Relaxed structures: CuSn3O4

In CuSn3O4, one Sn atom in 12 (site 1 of 3) was replaced by Al or Sb. All runs used one cell of 32 atoms, in which the atoms and the lattice relaxed.

Al substituting for Sn (site 1 of 3) in CuSn3O4 (P4mm), 1 in 12, relaxed in rev-vdW-DF2 (VASP):
{"group": "I4mm", "cell": {"a": 7.709, "c": 18.013}, "sites": [["Al", "2a", 0, 0, 0.015], ["Cu", "2a", 0, 0, 0.2863], ["Cu", "2a", 0, 0, 0.7827], ["Cu", "4b", 0, 0.5, 0.2846], ["O", "8d", 0, 0.235, 0.9989], ["O", "8d", 0, 0.25, 0.7639], ["O", "8d", 0, 0.2502, 0.2665], ["O", "8d", 0, 0.2542, 0.4975], ["Sn", "2a", 0, 0, 0.5634], ["Sn", "4b", 0, 0.5, 0.0639], ["Sn", "8c", 0.2459, 0.2459, 0.4313], ["Sn", "8c", 0.2486, 0.2486, 0.2022]]}

Sb substituting for Sn (site 1 of 3) in CuSn3O4 (P4mm), 1 in 12, relaxed in rev-vdW-DF2 (VASP):
{"group": "I4mm", "cell": {"a": 7.726, "c": 18.046}, "sites": [["Cu", "2a", 0, 0, 0.2845], ["Cu", "2a", 0, 0, 0.7824], ["Cu", "4b", 0, 0.5, 0.2835], ["O", "8d", 0, 0.2412, 0.9996], ["O", "8d", 0, 0.2499, 0.7636], ["O", "8d", 0, 0.25, 0.2654], ["O", "8d", 0, 0.2543, 0.4953], ["Sb", "2a", 0, 0, 0.0553], ["Sn", "2a", 0, 0, 0.56], ["Sn", "4b", 0, 0.5, 0.063], ["Sn", "8c", 0.2487, 0.2487, 0.4302], ["Sn", "8c", 0.2494, 0.2494, 0.2021]]}
